Relaxed structures: CdZnF4

A uniaxial stress strained CdZnF4 along [100]. Positive strain is tensile. Indices refer to the conventional cell of the ordered crystal (Cmmm). On the tetragonal axes of the simpler crystal in which Zn and Cd aren't told apart, [100] is of the type <110>. The atoms and the rest of the lattice relaxed, so that the only stress is the imposed one.

CdZnF4 (Cmmm), -1% uniaxial strain along [100], relaxed in PBEsol (VASP):
{"group": "Cmmm", "cell": {"a": 6.896, "b": 7.005, "c": 3.327}, "sites": [["Cd", "2a", 0, 0, 0], ["F", "4h", 0.2127, 0, 0.5], ["F", "4i", 0, 0.3182, 0], ["Zn", "2c", 0, 0.5, 0.5]]}

CdZnF4 (Cmmm), -2% uniaxial strain along [100], relaxed in PBEsol (VASP):
{"group": "Cmmm", "cell": {"a": 6.827, "b": 6.997, "c": 3.352}, "sites": [["Cd", "2a", 0, 0, 0], ["F", "4h", 0.2119, 0, 0.5], ["F", "4i", 0, 0.3184, 0], ["Zn", "2c", 0, 0.5, 0.5]]}

CdZnF4 (Cmmm), -3% uniaxial strain along [100], relaxed in PBEsol (VASP):
{"group": "Cmmm", "cell": {"a": 6.757, "b": 6.99, "c": 3.377}, "sites": [["Cd", "2a", 0, 0, 0], ["F", "4h", 0.211, 0, 0.5], ["F", "4i", 0, 0.3185, 0], ["Zn", "2c", 0, 0.5, 0.5]]}

CdZnF4 (Cmmm), -3% uniaxial strain along [100], other dimensions held, relaxed in PBEsol (VASP):
{"group": "Cmmm", "cell": {"a": 6.757, "b": 7.012, "c": 3.304}, "sites": [["Cd", "2a", 0, 0, 0], ["F", "4h", 0.2122, 0, 0.5], ["F", "4i", 0, 0.3176, 0], ["Zn", "2c", 0, 0.5, 0.5]]}
